Crystal record: VFe5O8 (C2/m)

The starting structure is that of VMn5O8 (C2/m), with Mn replaced by Fe.

VASP relaxed the atoms and the lattice in PBE+U, with PBE PAW potentials (O, V_pv, Fe_pv), a 520 eV cutoff, Gaussian smearing of 0.05 eV, U = 3.25 eV on V d, U = 5.3 eV on Fe d and 4×4×4 k-points along the computed cell's own vectors. r2SCAN was run once at that geometry, with no U, from the same starting spins. The spins are collinear and spin–orbit coupling is left out, so no moment has an orbital part. An atom's moment is the part within a sphere round it, so the atoms' moments needn't add up to the cell's. In a test, such moments on V to Ni lay typically 0.2 to 0.4 μB from measured ordered moments. In a test, a search of spin orders like the one below ended with antiparallel spins for three in four known antiferromagnets, and with parallel ones for seven in eight ferromagnets.

Computing times, on virtual CPUs of a shared Intel Xeon server
Method | k-points | Work | Runs | Total CPU time
PBE+U (VASP) | 4×4×4 | 1 cell of 28 atoms, relaxed | 9 | 61 h
r2SCAN (VASP) | 4×4×4 | 1 cell of 28 atoms, fixed geometry | 1 | 6.9 h
A total includes any relaxation, mostly from another method's geometry, and further runs for band edges, spin states, other properties or references, whose cells and meshes can differ.

The PBE+U formation energy is against the pure elements, each relaxed by the same method but with no U on V or Fe. It includes the fitted corrections of Wang et al. (2021) that the Materials Project uses: −0.687 eV for each O, −1.700 eV for each V and −2.256 eV for each Fe. In a test on known compounds, such values lay typically 0.05 eV per atom from measured enthalpies, and over 0.18 in one case of ten. It doesn't show whether the crystal is stable against other compounds.

The crystal is monoclinic (C2/m). Its 28-atom cell in POSCAR format:
VFe5O8
1.0
9.8395 -3.0982 -0.0379
9.8395 3.0982 -0.0379
-0.9656 0 5.2689
O V Fe
16 2 10
Direct
0.949 0.4142 0.6299
0.4142 0.949 0.6299
0.051 0.5858 0.3701
0.5858 0.051 0.3701
0.7947 0.3278 0.9022
0.3278 0.7947 0.9022
0.2053 0.6722 0.0978
0.6722 0.2053 0.0978
0.4386 0.4386 0.6237
0.5614 0.5614 0.3763
0.9455 0.9455 0.659
0.0545 0.0545 0.341
0.1863 0.1863 0.0873
0.8137 0.8137 0.9127
0.6942 0.6942 0.1412
0.3058 0.3058 0.8588
0.2131 0.2131 0.7991
0.7869 0.7869 0.2009
0.63 0.63 0.7594
0.37 0.37 0.2406
0.2445 0.7555 0.5
0.7555 0.2445 0.5
0.3735 0.8876 0.2541
0.8876 0.3735 0.2541
0.6265 0.1124 0.7459
0.1124 0.6265 0.7459
0 0 0
0.5 0.5 0

Spin moments in μB, in the same order of atoms:
PBE+U: 0.00 0.00 0.00 0.00 0.16 0.16 0.16 0.16 0.05 0.05 0.10 0.10 0.00 0.00 0.01 0.01 0.10 0.10 −3.70 −3.70 −3.70 −3.70 3.72 3.72 3.72 3.72 4.26 4.27
r2SCAN: 0.02 0.02 0.02 0.02 0.14 0.14 0.14 0.14 0.02 0.02 0.06 0.06 0.05 0.05 0.04 0.04 −0.06 −0.06 −3.60 −3.60 −3.68 −3.68 3.67 3.67 3.67 3.67 3.86 4.00

Net spin moment of the 28-atom cell: PBE+U gives 10.00 μB, r2SCAN gives 9.10 μB
Formation energy: PBE+U gives −1.779 eV/atom
Volume: PBE+U gives 11.46 Å³ per atom

In PBE+U the state given has antiparallel spins that don't cancel, and a gap at the computed k-points. Its spins started with sizes of 5 μB on Fe. The crystal was first relaxed from a start with parallel spins, and one other pattern of signs was then tried at that geometry. That lay 28 meV per atom of Fe below the first state, so it was relaxed in its turn and is the one given. The first had parallel spins, with a net moment of 42.00 μB for this cell. An order that wasn't tried may lie lower. The relaxation kept the symmetry of the atoms and their starting spins. Any distortions of under 0.02 Å were then averaged out. r2SCAN reached another spin state than PBE+U did.